Relaxed structures: Pb4Se3Te

In Pb4Se3Te, one Te atom in 4 was replaced by S, Sb or Bi. All runs used one cell of 32 atoms, in which the atoms and the lattice relaxed.

Pb4Se3Te (Cmmm), relaxed in LDA (CP2K):
{"group": "Cmmm", "cell": {"a": 8.602, "b": 12.198, "c": 4.309}, "sites": [["Pb", "4g", 0.2389, 0, 0], ["Pb", "4j", 0, 0.2447, 0.5], ["Se", "2d", 0, 0, 0.5], ["Se", "4e", 0.25, 0.25, 0], ["Te", "2c", 0, 0.5, 0.5]]}

S substituting for Te in Pb4Se3Te (Cmmm), 1 in 4, relaxed in r2SCAN (our DFT code):
{"group": "Fmmm", "cell": {"a": 8.815, "b": 17.622, "c": 24.947}, "sites": [["Pb", "8i", 0, 0, 0.1212], ["Pb", "8i", 0, 0, 0.3715], ["Pb", "16k", 0.25, 0.1191, 0.25], ["Pb", "16m", 0, 0.2484, 0.3782], ["Pb", "16o", 0.2378, 0.1256, 0], ["S", "4a", 0, 0, 0], ["Se", "8h", 0, 0.244, 0.5], ["Se", "8i", 0, 0, 0.2466], ["Se", "32p", 0.2496, 0.1246, 0.1245], ["Te", "4b", 0, 0, 0.5], ["Te", "8c", 0, 0.25, 0.25]]}

S substituting for Te in Pb4Se3Te (Cmmm), 1 in 4, relaxed in PBEsol (our DFT code):
{"group": "Fmmm", "cell": {"a": 8.705, "b": 17.393, "c": 24.639}, "sites": [["Pb", "8i", 0, 0, 0.1212], ["Pb", "8i", 0, 0, 0.3713], ["Pb", "16k", 0.25, 0.1191, 0.25], ["Pb", "16m", 0, 0.2488, 0.3782], ["Pb", "16o", 0.2369, 0.1257, 0], ["S", "4a", 0, 0, 0], ["Se", "8h", 0, 0.2433, 0.5], ["Se", "8i", 0, 0, 0.2463], ["Se", "32p", 0.2496, 0.1247, 0.1246], ["Te", "4b", 0, 0, 0.5], ["Te", "8c", 0, 0.25, 0.25]]}

S substituting for Te in Pb4Se3Te (Cmmm), 1 in 4, relaxed in LDA (CP2K):
{"group": "Fmmm", "cell": {"a": 8.566, "b": 17.115, "c": 24.253}, "sites": [["Pb", "8i", 0, 0, 0.1287], ["Pb", "8i", 0, 0, 0.3788], ["Pb", "16k", 0.25, 0.119, 0.25], ["Pb", "16m", 0, 0.2488, 0.1218], ["Pb", "16o", 0.237, 0.1258, 0.5], ["S", "4b", 0, 0, 0.5], ["Se", "8h", 0, 0.2433, 0], ["Se", "8i", 0, 0, 0.2537], ["Se", "32p", 0.2496, 0.1247, 0.3754], ["Te", "4a", 0, 0, 0], ["Te", "8c", 0, 0.25, 0.25]]}

Sb substituting for Te in Pb4Se3Te (Cmmm), 1 in 4, relaxed in r2SCAN (our DFT code):
{"group": "Fmmm", "cell": {"a": 8.811, "b": 17.707, "c": 25.072}, "sites": [["Pb", "8i", 0, 0, 0.1279], ["Pb", "8i", 0, 0, 0.3753], ["Pb", "16k", 0.25, 0.1192, 0.25], ["Pb", "16m", 0, 0.2492, 0.1223], ["Pb", "16o", 0.2437, 0.1279, 0.5], ["Sb", "4b", 0, 0, 0.5], ["Se", "8h", 0, 0.2492, 0], ["Se", "8i", 0, 0, 0.249], ["Se", "32p", 0.2499, 0.1253, 0.1251], ["Te", "4a", 0, 0, 0], ["Te", "8c", 0, 0.25, 0.25]]}

Sb substituting for Te in Pb4Se3Te (Cmmm), 1 in 4, relaxed in PBEsol (our DFT code):
{"group": "Fmmm", "cell": {"a": 8.697, "b": 17.49, "c": 24.749}, "sites": [["Pb", "8i", 0, 0, 0.1251], ["Pb", "8i", 0, 0, 0.3721], ["Pb", "16k", 0.25, 0.1191, 0.25], ["Pb", "16m", 0, 0.2494, 0.3778], ["Pb", "16o", 0.2441, 0.1282, 0], ["Sb", "4a", 0, 0, 0], ["Se", "8h", 0, 0.2487, 0.5], ["Se", "8i", 0, 0, 0.2506], ["Se", "32p", 0.2498, 0.1253, 0.3748], ["Te", "4b", 0, 0, 0.5], ["Te", "8c", 0, 0.25, 0.25]]}

Sb substituting for Te in Pb4Se3Te (Cmmm), 1 in 4, relaxed in LDA (CP2K):
{"group": "Fmmm", "cell": {"a": 8.567, "b": 17.21, "c": 24.356}, "sites": [["Pb", "8i", 0, 0, 0.1279], ["Pb", "8i", 0, 0, 0.3754], ["Pb", "16k", 0.25, 0.1191, 0.25], ["Pb", "16m", 0, 0.2494, 0.122], ["Pb", "16o", 0.2434, 0.128, 0.5], ["Sb", "4b", 0, 0, 0.5], ["Se", "8h", 0, 0.2489, 0], ["Se", "8i", 0, 0, 0.2495], ["Se", "32p", 0.2498, 0.1253, 0.1252], ["Te", "4a", 0, 0, 0], ["Te", "8c", 0, 0.25, 0.25]]}

Bi substituting for Te in Pb4Se3Te (Cmmm), 1 in 4, relaxed in r2SCAN (our DFT code):
{"group": "Fmmm", "cell": {"a": 8.821, "b": 17.728, "c": 25.127}, "sites": [["Bi", "4a", 0, 0, 0], ["Pb", "8i", 0, 0, 0.1264], ["Pb", "8i", 0, 0, 0.372], ["Pb", "16k", 0.25, 0.1193, 0.25], ["Pb", "16m", 0, 0.2494, 0.3773], ["Pb", "16o", 0.2476, 0.1294, 0], ["Se", "8h", 0, 0.2489, 0.5], ["Se", "8i", 0, 0, 0.2514], ["Se", "32p", 0.2495, 0.1255, 0.3748], ["Te", "4b", 0, 0, 0.5], ["Te", "8c", 0, 0.25, 0.25]]}

Bi substituting for Te in Pb4Se3Te (Cmmm), 1 in 4, relaxed in PBEsol (our DFT code):
{"group": "Fmmm", "cell": {"a": 8.709, "b": 17.511, "c": 24.803}, "sites": [["Bi", "4a", 0, 0, 0], ["Pb", "8i", 0, 0, 0.1269], ["Pb", "8i", 0, 0, 0.3721], ["Pb", "16k", 0.25, 0.1193, 0.25], ["Pb", "16m", 0, 0.2498, 0.3774], ["Pb", "16o", 0.2479, 0.1297, 0], ["Se", "8h", 0, 0.2489, 0.5], ["Se", "8i", 0, 0, 0.251], ["Se", "32p", 0.2495, 0.1255, 0.3747], ["Te", "4b", 0, 0, 0.5], ["Te", "8c", 0, 0.25, 0.25]]}

Bi substituting for Te in Pb4Se3Te (Cmmm), 1 in 4, relaxed in r2SCAN+SOC (our DFT code):
{"group": "Fmmm", "cell": {"a": 8.805, "b": 17.715, "c": 25.103}, "sites": [["Bi", "4a", 0, 0, 0], ["Pb", "8i", 0, 0, 0.1266], ["Pb", "8i", 0, 0, 0.3716], ["Pb", "16k", 0.25, 0.1194, 0.25], ["Pb", "16m", 0, 0.2493, 0.3769], ["Pb", "16o", 0.2497, 0.1303, 0], ["Se", "8h", 0, 0.248, 0.5], ["Se", "8i", 0, 0, 0.2508], ["Se", "32p", 0.2491, 0.1255, 0.3747], ["Te", "4b", 0, 0, 0.5], ["Te", "8c", 0, 0.25, 0.25]]}

Bi substituting for Te in Pb4Se3Te (Cmmm), 1 in 4, relaxed in LDA (CP2K):
{"group": "Fmmm", "cell": {"a": 8.577, "b": 17.233, "c": 24.403}, "sites": [["Bi", "4a", 0, 0, 0], ["Pb", "8i", 0, 0, 0.1263], ["Pb", "8i", 0, 0, 0.3721], ["Pb", "16k", 0.25, 0.1192, 0.25], ["Pb", "16m", 0, 0.2496, 0.3776], ["Pb", "16o", 0.2469, 0.1293, 0], ["Se", "8h", 0, 0.249, 0.5], ["Se", "8i", 0, 0, 0.2509], ["Se", "32p", 0.2494, 0.1254, 0.3746], ["Te", "4b", 0, 0, 0.5], ["Te", "8c", 0, 0.25, 0.25]]}
